Computed properties of Bi4Sb4Se6Te5S (Pm)

Bi4Sb4Se6Te5S was built from Bi2Sb2Se3Te3 (R3m) by replacing 16.7% of the Te by S in an ordered pattern.

Structure relaxed by PBE+D3(BJ) in the program VASP. Also run on that structure: the hybrid HSE06@PBE (GPAW).

Computing times, on virtual CPUs of a shared server
Method | k-points | One run
PBE+D3(BJ) (VASP) | 5×3×1 | not given
r2SCAN+D3(BJ) (GPAW) | 5×3×1 | 35 min on 8 CPUs
HSE06@PBE (GPAW) | 3×2×1 | 3.6 min on 6 CPUs
One run is the wall time to compute the 20-atom cell from scratch, at fixed geometry with those k-points, plus any analysis of its bands, orbitals and charges, which differs between methods.

Spin-orbit coupling is left out of the properties listed below, though the crystal holds Bi and Te. The formation energy's elemental references include the S8 molecule.

The crystal is monoclinic (Pm). Its primitive cell in POSCAR format:
Bi4Sb4Se6Te5S
1.0
3.6162 2.0878 0
3.6151 -6.2615 0.0065
-1.2137 2.1022 -19.3478
Se Sb S Te Bi
6 4 1 5 4
Direct
0 0.001 0.0038
0.5 0.4985 0
0.5 0.9967 0.4967
0 0.5024 0.4979
0 0.1076 0.3199
0.5 0.6053 0.3189
0 0.6963 0.0953
0.5 0.1987 0.0959
0 0.1956 0.5889
0.5 0.6991 0.5929
0.5 0.1083 0.8319
0 0.6046 0.8121
0.5 0.894 0.1855
0 0.3959 0.1859
0 0.9023 0.6822
0.5 0.3876 0.6802
0 0.8002 0.4001
0.5 0.302 0.4012
0 0.2932 0.9049
0.5 0.811 0.9058

Property | PBE+D3(BJ) | HSE06@PBE
Band gap (eV) | 0.33 | 0.42
Formation energy (eV/atom) | −0.288 | n/a
Volume per atom (Å³) | 29.20 | n/a

In PBE+D3(BJ) the gap is direct in this ordered cell.

At 0 K, the machine-learned potential PET-MAD-S 1.6+D3(BJ) finds no imaginary vibration in a supercell of 40 atoms. Its PBE+D3(BJ) energy of mixing from Bi2Sb2Se3Te3 and Bi2Sb2Se3S3 in the R3m structure is −3 meV/atom.